Relaxed structures: Y8CN3

In Y8CN3, one Y atom in 32 (next to 3 N) was replaced by La, Hf or Ta. All runs used one cell of 48 atoms, in which the atoms and the lattice relaxed.

Y8CN3 (R-3m), relaxed in r2SCAN:
{"group": "R-3m", "cell": {"a": 7.067, "c": 17.84}, "sites": [["C", "3a", 0, 0, 0], ["N", "9e", 0, 0.5, 0], ["Y", "6c", 0, 0, 0.2589], ["Y", "18h", 0.0019, 0.5009, 0.2577]]}

Y8CN3 (R-3m), relaxed in PBEsol:
{"group": "R-3m", "cell": {"a": 6.981, "c": 17.688}, "sites": [["C", "3a", 0, 0, 0], ["N", "9e", 0, 0.5, 0], ["Y", "6c", 0, 0, 0.2591], ["Y", "18h", 0.0022, 0.5011, 0.2578]]}

Y8CN3 (R-3m), relaxed in r2SCAN+SOC:
{"group": "R-3m", "cell": {"a": 7.068, "c": 17.828}, "sites": [["C", "3a", 0, 0, 0], ["N", "9e", 0, 0.5, 0], ["Y", "6c", 0, 0, 0.2588], ["Y", "18h", 0.0019, 0.501, 0.2576]]}

La substituting for Y (next to 3 N) in Y8CN3 (R-3m), 1 in 32, relaxed in r2SCAN:
{"group": "R3m", "cell": {"a": 14.168, "c": 17.895}, "sites": [["C", "3a", 0, 0, 0.9999], ["C", "9b", 0.1669, 0.3338, 0.3338], ["La", "3a", 0, 0, 0.2516], ["N", "9b", 0.0834, 0.1668, 0.6668], ["N", "9b", 0.1741, 0.087, 0.3368], ["N", "18c", 0.0838, 0.4165, 0.6663], ["Y", "3a", 0, 0, 0.7409], ["Y", "9b", 0.0006, 0.5003, 0.2585], ["Y", "9b", 0.0026, 0.5013, 0.7417], ["Y", "9b", 0.0823, 0.1646, 0.4082], ["Y", "9b", 0.0833, 0.1666, 0.9241], ["Y", "9b", 0.1657, 0.0829, 0.5913], ["Y", "9b", 0.1695, 0.0847, 0.0742], ["Y", "18c", 0.0006, 0.2499, 0.742], ["Y", "18c", 0.084, 0.4157, 0.9253]]}

La substituting for Y (next to 3 N) in Y8CN3 (R-3m), 1 in 32, relaxed in PBEsol:
{"group": "R3m", "cell": {"a": 13.985, "c": 17.748}, "sites": [["C", "3a", 0, 0, 0.0001], ["C", "9b", 0.1668, 0.3336, 0.3338], ["La", "3a", 0, 0, 0.2522], ["N", "9b", 0.0833, 0.1666, 0.6667], ["N", "9b", 0.1728, 0.0864, 0.3365], ["N", "18c", 0.0837, 0.4165, 0.6663], ["Y", "3a", 0, 0, 0.7405], ["Y", "9b", 0.0006, 0.5003, 0.2587], ["Y", "9b", 0.0025, 0.5012, 0.7413], ["Y", "9b", 0.0823, 0.1645, 0.4083], ["Y", "9b", 0.0834, 0.1669, 0.9242], ["Y", "9b", 0.1658, 0.0829, 0.5913], ["Y", "9b", 0.1696, 0.0848, 0.074], ["Y", "18c", 0.0009, 0.2501, 0.7419], ["Y", "18c", 0.0841, 0.4156, 0.9255]]}

La substituting for Y (next to 3 N) in Y8CN3 (R-3m), 1 in 32, relaxed in r2SCAN+SOC:
{"group": "R3m", "cell": {"a": 14.168, "c": 17.875}, "sites": [["C", "3a", 0, 0, 0], ["C", "9b", 0.1669, 0.3338, 0.3338], ["La", "3a", 0, 0, 0.2515], ["N", "9b", 0.0834, 0.1668, 0.6668], ["N", "9b", 0.1741, 0.0871, 0.3368], ["N", "18c", 0.0839, 0.4165, 0.6663], ["Y", "3a", 0, 0, 0.741], ["Y", "9b", 0.0006, 0.5003, 0.2584], ["Y", "9b", 0.0025, 0.5013, 0.7418], ["Y", "9b", 0.0823, 0.1646, 0.4083], ["Y", "9b", 0.0834, 0.1667, 0.924], ["Y", "9b", 0.1658, 0.0829, 0.5911], ["Y", "9b", 0.1695, 0.0847, 0.0744], ["Y", "18c", 0.0005, 0.2499, 0.7422], ["Y", "18c", 0.084, 0.4157, 0.9251]]}

Hf substituting for Y (next to 3 N) in Y8CN3 (R-3m), 1 in 32, relaxed in r2SCAN:
{"group": "R3m", "cell": {"a": 14.095, "c": 17.782}, "sites": [["C", "3a", 0, 0, 0.001], ["C", "9b", 0.167, 0.334, 0.3331], ["Hf", "3a", 0, 0, 0.2681], ["N", "9b", 0.0833, 0.1666, 0.6666], ["N", "9b", 0.1555, 0.0778, 0.3291], ["N", "18c", 0.0001, 0.2502, 0], ["Y", "3a", 0, 0, 0.7415], ["Y", "9b", 0.0835, 0.167, 0.4101], ["Y", "9b", 0.0845, 0.169, 0.9251], ["Y", "9b", 0.1656, 0.0828, 0.0776], ["Y", "9b", 0.1659, 0.083, 0.5908], ["Y", "9b", 0.1672, 0.3344, 0.5929], ["Y", "9b", 0.1684, 0.3369, 0.0733], ["Y", "18c", 0.0007, 0.2482, 0.2567], ["Y", "18c", 0.0012, 0.2516, 0.7423]]}

Hf substituting for Y (next to 3 N) in Y8CN3 (R-3m), 1 in 32, relaxed in PBEsol:
{"group": "R3m", "cell": {"a": 13.924, "c": 17.62}, "sites": [["C", "3a", 0, 0, 0.0008], ["C", "9b", 0.1669, 0.3339, 0.3332], ["Hf", "3a", 0, 0, 0.2677], ["N", "9b", 0.0834, 0.1668, 0.6667], ["N", "9b", 0.1567, 0.0783, 0.3295], ["N", "18c", 0.0003, 0.2503, 0.0001], ["Y", "3a", 0, 0, 0.7414], ["Y", "9b", 0.0835, 0.1669, 0.41], ["Y", "9b", 0.0845, 0.1689, 0.925], ["Y", "9b", 0.1655, 0.0827, 0.5909], ["Y", "9b", 0.166, 0.083, 0.0775], ["Y", "9b", 0.1672, 0.3344, 0.5928], ["Y", "9b", 0.1685, 0.337, 0.0732], ["Y", "18c", 0.0005, 0.2483, 0.2566], ["Y", "18c", 0.0013, 0.2514, 0.7423]]}

Hf substituting for Y (next to 3 N) in Y8CN3 (R-3m), 1 in 32, relaxed in r2SCAN+SOC:
{"group": "R3m", "cell": {"a": 14.094, "c": 17.769}, "sites": [["C", "3a", 0, 0, 0.0011], ["C", "9b", 0.167, 0.334, 0.3331], ["Hf", "3a", 0, 0, 0.2679], ["N", "9b", 0.0833, 0.1666, 0.6666], ["N", "9b", 0.1554, 0.0777, 0.3291], ["N", "18c", 0.0002, 0.2502, 0], ["Y", "3a", 0, 0, 0.7416], ["Y", "9b", 0.0835, 0.1669, 0.4102], ["Y", "9b", 0.0845, 0.169, 0.9249], ["Y", "9b", 0.1656, 0.0828, 0.0777], ["Y", "9b", 0.1659, 0.083, 0.5907], ["Y", "9b", 0.1672, 0.3344, 0.5928], ["Y", "9b", 0.1684, 0.3369, 0.0734], ["Y", "18c", 0.0006, 0.2482, 0.2566], ["Y", "18c", 0.0012, 0.2516, 0.7424]]}

Ta substituting for Y (next to 3 N) in Y8CN3 (R-3m), 1 in 32, relaxed in r2SCAN:
{"group": "R3m", "cell": {"a": 14.077, "c": 17.74}, "sites": [["C", "3a", 0, 0, 0.002], ["C", "9b", 0.1673, 0.3347, 0.3332], ["N", "9b", 0.0834, 0.1668, 0.6668], ["N", "9b", 0.1538, 0.0769, 0.3281], ["N", "18c", 0.0833, 0.4164, 0.6666], ["Ta", "3a", 0, 0, 0.2732], ["Y", "3a", 0, 0, 0.7418], ["Y", "9b", 0.083, 0.166, 0.4098], ["Y", "9b", 0.0847, 0.1695, 0.9254], ["Y", "9b", 0.1643, 0.0821, 0.0792], ["Y", "9b", 0.1659, 0.083, 0.5906], ["Y", "9b", 0.1676, 0.3352, 0.5931], ["Y", "9b", 0.1696, 0.3393, 0.0719], ["Y", "18c", 0.001, 0.2521, 0.7423], ["Y", "18c", 0.0018, 0.247, 0.2559]]}

Ta substituting for Y (next to 3 N) in Y8CN3 (R-3m), 1 in 32, relaxed in PBEsol:
{"group": "R3m", "cell": {"a": 13.904, "c": 17.586}, "sites": [["C", "3a", 0, 0, 0.0016], ["C", "9b", 0.1672, 0.3343, 0.3333], ["N", "9b", 0.0835, 0.1669, 0.6668], ["N", "9b", 0.1546, 0.0773, 0.3286], ["N", "18c", 0.0001, 0.2502, 0], ["Ta", "3a", 0, 0, 0.2727], ["Y", "3a", 0, 0, 0.7417], ["Y", "9b", 0.0832, 0.1664, 0.4098], ["Y", "9b", 0.0846, 0.1693, 0.9253], ["Y", "9b", 0.165, 0.0825, 0.0788], ["Y", "9b", 0.1653, 0.0827, 0.5907], ["Y", "9b", 0.1676, 0.3352, 0.5929], ["Y", "9b", 0.1697, 0.3395, 0.072], ["Y", "18c", 0.0012, 0.2518, 0.7422], ["Y", "18c", 0.0014, 0.2472, 0.256]]}

Ta substituting for Y (next to 3 N) in Y8CN3 (R-3m), 1 in 32, relaxed in r2SCAN+SOC:
{"group": "R3m", "cell": {"a": 14.077, "c": 17.736}, "sites": [["C", "3a", 0, 0, 0.002], ["C", "9b", 0.1673, 0.3346, 0.3332], ["N", "9b", 0.0834, 0.1668, 0.6668], ["N", "9b", 0.1538, 0.0769, 0.3282], ["N", "18c", 0.0832, 0.4164, 0.6666], ["Ta", "3a", 0, 0, 0.273], ["Y", "3a", 0, 0, 0.7419], ["Y", "9b", 0.083, 0.1659, 0.4099], ["Y", "9b", 0.0847, 0.1694, 0.9252], ["Y", "9b", 0.1644, 0.0822, 0.0792], ["Y", "9b", 0.1659, 0.083, 0.5905], ["Y", "9b", 0.1676, 0.3352, 0.593], ["Y", "9b", 0.1697, 0.3393, 0.072], ["Y", "18c", 0.0011, 0.2521, 0.7424], ["Y", "18c", 0.0017, 0.247, 0.2559]]}
